MgHg3S4 (P-43m)

The starting structure is a calculated one from the Alexandria database (agm003552777).

Our DFT code relaxed the cell in HSE06, with our DFT code's soft PAW datasets, plane waves to 420 eV, Gaussian smearing of 0.02 eV. A copy was also relaxed with r2SCAN (our DFT code) and the machine-learned potential PET-MAD-S 1.6.

Computing times, on virtual CPUs of a shared AMD EPYC server
Method | k-points | One run
HSE06 (our DFT code) | 5×5×5 | 51 s on 4 CPUs
r2SCAN (our DFT code) | 5×5×5 | 26 s on 1 CPU
TM (VASP) | 5×5×5 | not given
rSCAN (VASP) | 5×5×5 | not given
HSE12 (VASP) | 3×3×3 | not given
PET-MAD-S 1.6 | n/a | under 1 s on 1 CPU
One run is the wall time to compute the 8-atom cell from scratch, at fixed geometry with those k-points, plus any analysis of its bands, orbitals and charges, which differs between methods. Semilocal runs correct the energies, forces and stresses of HSE12 (VASP) for a coarse k-mesh, and a single run's time leaves them out.

Spin-orbit coupling is left out of the properties listed below, though the crystal holds Hg. The formation energy's elemental references include the S8 molecule.

Band gap (eV): HSE06 gives 1.33, r2SCAN gives 0.77
Formation energy (eV/atom): HSE06 gives −0.574, r2SCAN gives −0.580, PET-MAD-S 1.6 gives −0.582
Volume per atom (Å³): HSE06 gives 25.09, r2SCAN gives 25.13, PET-MAD-S 1.6 gives 25.26
Bulk modulus (GPa): PET-MAD-S 1.6 gives 55
Harmonic-mean electron mass (m_e): r2SCAN gives 0.101

In HSE06 the gap is direct. All-electron WC in the program Elk disagrees on the band gap, giving 0.32 eV. Rev-vdW-DF2 in the program Quantum ESPRESSO disagrees on the band gap, giving 0.32 eV.

At 0 K, HSE06 finds no imaginary vibration at the zone centre.

The crystal is cubic (P-43m). Its primitive cell in JSON:
{"lattice_angstrom": [[5.8553, 0.0, 0.0], [0.0, 5.8553, 0.0], [0.0, 0.0, 5.8553]], "species": ["Mg", "S", "S", "S", "S", "Hg", "Hg", "Hg"], "fractional": [[0.0, 0.0, 0.0], [0.2428, 0.2428, 0.2428], [0.2428, 0.7572, 0.7572], [0.7572, 0.7572, 0.2428], [0.7572, 0.2428, 0.7572], [0.0, 0.5, 0.5], [0.5, 0.0, 0.5], [0.5, 0.5, 0.0]]}